Relaxed structures: Al2O3

A uniaxial stress strained Al2O3 along [100]. Positive strain is tensile. The atoms and the rest of the lattice relaxed, so that the only stress is the imposed one.

Al2O3 (C2/m), +0.8% uniaxial strain along [100], relaxed in r2SCAN (VASP):
{"group": "C2/m", "cell": {"a": 11.891, "b": 2.903, "c": 5.605, "beta": 104.06}, "sites": [["Al", "4i", 0.0898, 0, 0.2946], ["Al", "4i", 0.158, 0.5, 0.8172], ["O", "4i", 0.0043, 0.5, 0.2418], ["O", "4i", 0.16, 0, 0.6083], ["O", "4i", 0.1738, 0, 0.0676]]}

Al2O3 (C2/m), +0.8% uniaxial strain along [100], relaxed in PBEsol (VASP):
{"group": "C2/m", "cell": {"a": 11.904, "b": 2.915, "c": 5.623, "beta": 104.07}, "sites": [["Al", "4i", 0.0901, 0, 0.295], ["Al", "4i", 0.158, 0.5, 0.8173], ["O", "4i", 0.0043, 0.5, 0.242], ["O", "4i", 0.1609, 0, 0.6089], ["O", "4i", 0.1737, 0, 0.0667]]}

Al2O3 (C2/m), +1.6% uniaxial strain along [100], relaxed in r2SCAN (VASP):
{"group": "C2/m", "cell": {"a": 11.985, "b": 2.897, "c": 5.592, "beta": 104.06}, "sites": [["Al", "4i", 0.0892, 0, 0.2935], ["Al", "4i", 0.1579, 0.5, 0.8172], ["O", "4i", 0.0038, 0.5, 0.241], ["O", "4i", 0.1594, 0, 0.6076], ["O", "4i", 0.1741, 0, 0.0684]]}

Al2O3 (C2/m), +1.6% uniaxial strain along [100], relaxed in PBEsol (VASP):
{"group": "C2/m", "cell": {"a": 11.998, "b": 2.91, "c": 5.609, "beta": 104.06}, "sites": [["Al", "4i", 0.0893, 0, 0.2938], ["Al", "4i", 0.158, 0.5, 0.8172], ["O", "4i", 0.0037, 0.5, 0.241], ["O", "4i", 0.1602, 0, 0.6081], ["O", "4i", 0.174, 0, 0.0676]]}

Al2O3 (C2/m), +2.4% uniaxial strain along [100], relaxed in r2SCAN (VASP):
{"group": "C2/m", "cell": {"a": 12.08, "b": 2.892, "c": 5.58, "beta": 104.07}, "sites": [["Al", "4i", 0.0886, 0, 0.2925], ["Al", "4i", 0.1578, 0.5, 0.8172], ["O", "4i", 0.0034, 0.5, 0.2403], ["O", "4i", 0.1588, 0, 0.607], ["O", "4i", 0.1743, 0, 0.069]]}

Al2O3 (C2/m), +2.4% uniaxial strain along [100], other dimensions held, relaxed in r2SCAN (VASP):
{"group": "C2/m", "cell": {"a": 12.08, "b": 2.909, "c": 5.627, "beta": 104.39}, "sites": [["Al", "4i", 0.0892, 0, 0.293], ["Al", "4i", 0.1574, 0.5, 0.8173], ["O", "4i", 0.0042, 0.5, 0.2403], ["O", "4i", 0.158, 0, 0.608], ["O", "4i", 0.1743, 0, 0.0692]]}

Al2O3 (C2/m), +2.4% uniaxial strain along [100], other dimensions held, relaxed in PBEsol (VASP):
{"group": "C2/m", "cell": {"a": 12.093, "b": 2.921, "c": 5.645, "beta": 104.4}, "sites": [["Al", "4i", 0.0893, 0, 0.2933], ["Al", "4i", 0.1575, 0.5, 0.8173], ["O", "4i", 0.0041, 0.5, 0.2403], ["O", "4i", 0.1587, 0, 0.6085], ["O", "4i", 0.1743, 0, 0.0685]]}
